Crystal record: NbZr2SiO8 (I-4)

NbZr2SiO8 was built from HfZr2SiO8 (I-4; itself made from HfZrO4 by substitution) by replacing Hf by Nb.

We optimised the atoms and lattice with plane-wave PBEsol in VASP, keeping the symmetry. For comparison we relaxed it with the machine-learned potential SevenNet-0.

Computing times, on virtual CPUs of a shared server
Method | k-points | One run
PBEsol (VASP) | 9×9×9 | 3 min on 4 CPUs
r2SCAN (VASP) | 9×9×9 | 3.5 min on 12 CPUs
SevenNet-0 | n/a | under 1 s on 1 CPU
One run is the wall time to compute the 12-atom cell from scratch, at fixed geometry with those k-points, plus any analysis of its bands, orbitals and charges, which differs between methods.

A machine-learned potential finds that this structure, once disturbed, distorts and gains at least 6 meV per atom. The density of states is a broadened average over interpolated bands, and can be 20% or more from the value at the Fermi level itself. The orbitals' densities at the program's own Fermi level add up to more than the PBEsol density of states. Two such values in three are over 10% too low, and some by half.

data_NbZr2SiO8
_symmetry_space_group_name_H-M 'I-4'
_symmetry_Int_Tables_number 82
_cell_length_a 4.919
_cell_length_b 4.919
_cell_length_c 10.383
_cell_angle_alpha 90
_cell_angle_beta 90
_cell_angle_gamma 90
loop_
_atom_site_label
_atom_site_fract_x
_atom_site_fract_y
_atom_site_fract_z
O1 0.1845 0.2201 0.0858
O2 0.2008 0.1779 0.3382
Si1 0 0 0
Zr1 0 0 0.5
Zr2 0 0.5 0.25
Nb1 0.5 0 0.25

Property | Method and value
Formation energy (eV/atom) | PBEsol gives −3.103, SevenNet-0 gives −2.939
Volume per atom (Å³) | PBEsol gives 10.47, SevenNet-0 gives 11.01
Density of states within 0.4 eV of E_F (states/eV per atom) | PBEsol gives 0.31

It has no band gap in PBEsol, and the states at the Fermi level are mainly Nb d and Zr d.

At 0 K, SevenNet-0 finds it unstable against strain.